Relaxed structures: LaTaN2O

Films of LaTaN2O with (010) faces were cut to different thicknesses. Each has the bulk's composition, and bare surfaces. Indices refer to the conventional cell of the ordered crystal (Pbcm). On the tetragonal axes of the simpler crystal in which N and O aren't told apart, (010) is of the type {100}. The in-plane lattice was held at the bulk's, and all atoms relaxed.

LaTaN2O (Pbcm), relaxed in PBEsol:
{"group": "Pbcm", "cell": {"a": 5.653, "b": 5.622, "c": 8.155}, "sites": [["La", "4c", 0.2455, 0.75, 0], ["N", "4c", 0.2183, 0.25, 0], ["N", "4d", 0.4464, 0.5481, 0.75], ["O", "4d", 0.0693, 0.5761, 0.25], ["Ta", "4d", 0.2603, 0.2472, 0.25]]}

The (010) surface of LaTaN2O (Pbcm), 5.6 Å film, relaxed in HSE06:
20
Lattice="8.1564 0 0 0 5.6771 0 0 0 18.0815" pbc="T T F"
O 2.039 5.657 6.558
N 6.117 2.454 6.886
La 4.087 1.256 7.431
La 8.148 1.256 7.431
Ta 2.039 4.352 7.917
Ta 6.117 3.927 8.027
N 4.096 4.342 7.999
N 8.139 4.342 7.999
N 2.039 2.355 8.198
O 6.117 0.351 8.521
O 2.039 5.326 9.561
N 6.117 3.323 9.884
N 0.018 1.335 10.082
N 4.061 1.335 10.082
Ta 2.039 1.75 10.054
Ta 6.117 1.326 10.164
La 0.009 4.421 10.651
La 4.07 4.421 10.651
N 2.039 3.223 11.196
O 6.117 0.02 11.523

The (010) surface of LaTaN2O (Pbcm), 5.6 Å film, relaxed in PBEsol:
20
Lattice="8.1546 0 0 0 5.6533 0 0 0 18.0815" pbc="T T F"
O 2.039 5.58 6.578
N 6.116 2.481 6.913
La 4.095 1.247 7.399
La 8.136 1.247 7.399
Ta 2.039 4.325 7.979
N 2.039 2.325 8.117
Ta 6.116 3.931 8.104
N 4.088 4.321 8.117
N 8.144 4.321 8.117
O 6.116 0.349 8.426
O 2.039 5.304 9.655
N 0.01 1.333 9.965
N 4.067 1.333 9.965
Ta 2.039 1.723 9.978
N 6.116 3.328 9.964
Ta 6.116 1.329 10.103
La 0.018 4.406 10.682
La 4.059 4.406 10.682
N 2.039 3.173 11.169
O 6.116 0.074 11.504

The (010) surface of LaTaN2O (Pbcm), 5.6 Å film, relaxed in r2SCAN:
20
Lattice="8.1782 0 0 0 5.6941 0 0 0 18.0815" pbc="T T F"
O 2.045 0.002 6.55
N 6.134 2.453 6.871
La 4.096 1.267 7.425
La 8.172 1.267 7.425
Ta 2.045 4.371 7.903
Ta 6.134 3.937 8.009
N 4.109 4.354 7.966
N 8.158 4.354 7.966
N 2.045 2.371 8.218
O 6.134 0.351 8.538
O 2.045 5.344 9.543
N 6.134 3.323 9.863
N 0.02 1.34 10.115
N 4.069 1.34 10.115
Ta 2.045 1.757 10.073
Ta 6.134 1.323 10.179
La 0.007 4.427 10.656
La 4.083 4.427 10.656
N 2.045 3.241 11.211
O 6.134 5.692 11.531

The (010) surface of LaTaN2O (Pbcm), 8.4 Å film, relaxed in HSE06:
30
Lattice="8.1564 0 0 0 5.6771 0 0 0 20.8926" pbc="T T F"
O 2.039 0.392 6.727
N 6.117 2.421 6.673
La 4.134 1.398 7.629
La 8.101 1.398 7.629
Ta 6.117 4.002 7.637
N 0.006 4.353 7.609
N 4.072 4.353 7.609
Ta 2.039 4.443 7.73
O 6.117 0.371 8.707
N 2.039 2.535 8.67
N 6.117 3.192 9.401
O 2.039 5.295 9.424
N 0 1.276 10.446
N 4.078 1.276 10.446
Ta 2.039 1.573 10.396
La 0 4.342 10.446
La 4.078 4.342 10.446
Ta 6.117 1.573 10.496
N 2.039 3.192 11.491
O 6.117 5.295 11.468
O 2.039 0.371 12.186
N 6.117 2.535 12.222
Ta 6.117 4.443 13.163
La 0.056 1.398 13.263
La 4.022 1.398 13.263
Ta 2.039 4.002 13.256
N 4.084 4.353 13.284
N 8.151 4.353 13.284
O 6.117 0.392 14.166
N 2.039 2.421 14.219

The (010) surface of LaTaN2O (Pbcm), 8.4 Å film, relaxed in PBEsol:
30
Lattice="8.1546 0 0 0 5.6533 0 0 0 20.8926" pbc="T T F"
O 2.039 0.412 6.749
N 6.116 2.395 6.693
La 4.133 1.398 7.645
La 8.099 1.398 7.645
Ta 6.116 3.999 7.649
N 0.002 4.341 7.625
N 4.075 4.341 7.625
Ta 2.039 4.424 7.744
O 6.116 0.374 8.71
N 2.039 2.519 8.667
N 6.116 3.184 9.407
O 2.039 5.257 9.449
N 0 1.263 10.446
N 4.077 1.263 10.446
Ta 2.039 1.554 10.399
La 0 4.312 10.446
La 4.077 4.312 10.446
Ta 6.116 1.554 10.494
O 6.116 5.257 11.443
N 2.039 3.184 11.486
O 2.039 0.374 12.183
N 6.116 2.519 12.225
Ta 6.116 4.424 13.148
La 0.055 1.398 13.247
La 4.022 1.398 13.247
Ta 2.039 3.999 13.243
N 4.08 4.341 13.267
N 8.152 4.341 13.267
O 6.116 0.412 14.144
N 2.039 2.395 14.199

The (010) surface of LaTaN2O (Pbcm), 8.4 Å film, relaxed in r2SCAN:
30
Lattice="8.1782 0 0 0 5.6941 0 0 0 20.8926" pbc="T T F"
O 2.045 0.39 6.711
N 6.134 2.422 6.668
La 4.143 1.398 7.613
La 8.124 1.398 7.613
Ta 6.134 4.013 7.633
N 0.003 4.366 7.595
N 4.086 4.366 7.595
Ta 2.045 4.453 7.721
O 6.134 0.364 8.714
N 2.045 2.546 8.663
N 6.134 3.203 9.399
O 2.045 5.316 9.413
N 0 1.285 10.446
N 4.089 1.285 10.446
Ta 2.045 1.582 10.396
La 0 4.365 10.446
La 4.089 4.365 10.446
Ta 6.134 1.582 10.497
N 2.045 3.203 11.494
O 6.134 5.316 11.48
O 2.045 0.364 12.178
N 6.134 2.546 12.23
Ta 6.134 4.453 13.172
La 0.054 1.398 13.28
La 4.035 1.398 13.28
Ta 2.045 4.013 13.259
N 4.092 4.366 13.297
N 8.175 4.366 13.297
O 6.134 0.39 14.182
N 2.045 2.422 14.224

The (010) surface of LaTaN2O (Pbcm), 11.2 Å film, relaxed in HSE06:
40
Lattice="8.1564 0 0 0 5.6771 0 0 0 23.7037" pbc="T T F"
O 2.039 0.365 6.736
N 6.117 2.382 6.652
La 4.128 1.371 7.611
La 8.106 1.371 7.611
Ta 6.117 3.957 7.628
N 0.005 4.331 7.622
N 4.073 4.331 7.622
Ta 2.039 4.429 7.766
N 2.039 2.508 8.648
O 6.117 0.327 8.696
N 6.117 3.13 9.378
O 2.039 5.267 9.461
N 0.009 1.261 10.414
N 4.069 1.261 10.414
Ta 2.039 1.595 10.368
Ta 6.117 1.446 10.455
La 4.146 4.308 10.465
La 8.088 4.308 10.465
N 2.039 3.171 11.537
O 6.117 5.307 11.505
O 2.039 0.37 12.199
N 6.117 2.506 12.166
La 0.068 1.369 13.239
La 4.01 1.369 13.239
Ta 2.039 4.231 13.249
Ta 6.117 4.082 13.336
N 4.087 4.416 13.29
N 8.147 4.416 13.29
O 6.117 0.41 14.243
N 2.039 2.547 14.326
O 2.039 5.35 15.008
N 6.117 3.169 15.055
Ta 6.117 1.248 15.937
N 4.083 1.347 16.082
N 8.151 1.347 16.082
Ta 2.039 1.72 16.075
La 0.05 4.306 16.093
La 4.028 4.306 16.093
O 6.117 5.312 16.968
N 2.039 3.295 17.052

The (010) surface of LaTaN2O (Pbcm), 11.2 Å film, relaxed in PBEsol:
40
Lattice="8.1546 0 0 0 5.6533 0 0 0 23.7037" pbc="T T F"
N 6.116 2.356 6.675
O 2.039 0.378 6.764
La 4.13 1.368 7.635
La 8.102 1.368 7.635
Ta 6.116 3.952 7.648
N 0.002 4.312 7.653
N 4.075 4.312 7.653
Ta 2.039 4.408 7.791
N 2.039 2.486 8.65
O 6.116 0.323 8.696
N 6.116 3.116 9.39
O 2.039 5.226 9.498
N 0.01 1.242 10.418
N 4.067 1.242 10.418
Ta 2.039 1.575 10.378
Ta 6.116 1.426 10.466
La 4.145 4.276 10.468
La 8.087 4.276 10.468
N 2.039 3.169 11.534
O 6.116 5.26 11.496
O 2.039 0.394 12.208
N 6.116 2.485 12.17
La 0.068 1.377 13.236
La 4.01 1.377 13.236
Ta 2.039 4.228 13.238
Ta 6.116 4.078 13.326
N 4.087 4.411 13.285
N 8.145 4.411 13.285
O 6.116 0.428 14.206
N 2.039 2.538 14.314
O 2.039 5.33 15.008
N 6.116 3.167 15.054
Ta 6.116 1.245 15.912
N 4.079 1.341 16.051
N 8.153 1.341 16.051
Ta 2.039 1.702 16.056
La 0.053 4.285 16.068
La 4.024 4.285 16.068
O 6.116 5.275 16.94
N 2.039 3.298 17.028

The (010) surface of LaTaN2O (Pbcm), 11.2 Å film, relaxed in r2SCAN:
40
Lattice="8.1782 0 0 0 5.6941 0 0 0 23.7037" pbc="T T F"
N 6.134 2.384 6.642
O 2.045 0.363 6.718
La 4.138 1.37 7.59
La 8.129 1.37 7.59
Ta 6.134 3.968 7.62
N 0.003 4.343 7.604
N 4.086 4.343 7.604
Ta 2.045 4.438 7.755
N 2.045 2.518 8.638
O 6.134 0.319 8.697
N 6.134 3.14 9.371
O 2.045 5.286 9.448
N 0.01 1.267 10.413
N 4.079 1.267 10.413
Ta 2.045 1.603 10.363
Ta 6.134 1.454 10.452
La 4.157 4.327 10.464
La 8.11 4.327 10.464
N 2.045 3.179 11.537
O 6.134 5.33 11.514
O 2.045 0.364 12.189
N 6.134 2.515 12.167
La 0.068 1.367 13.239
La 4.021 1.367 13.239
Ta 6.134 4.091 13.341
Ta 2.045 4.24 13.252
N 4.099 4.427 13.291
N 8.168 4.427 13.291
O 6.134 0.408 14.256
N 2.045 2.555 14.333
O 2.045 5.375 15.007
N 6.134 3.176 15.066
Ta 6.134 1.256 15.949
N 4.092 1.351 16.1
N 8.175 1.351 16.1
Ta 2.045 1.726 16.083
La 0.049 4.324 16.114
La 4.04 4.324 16.114
O 6.134 5.331 16.986
N 2.045 3.31 17.062
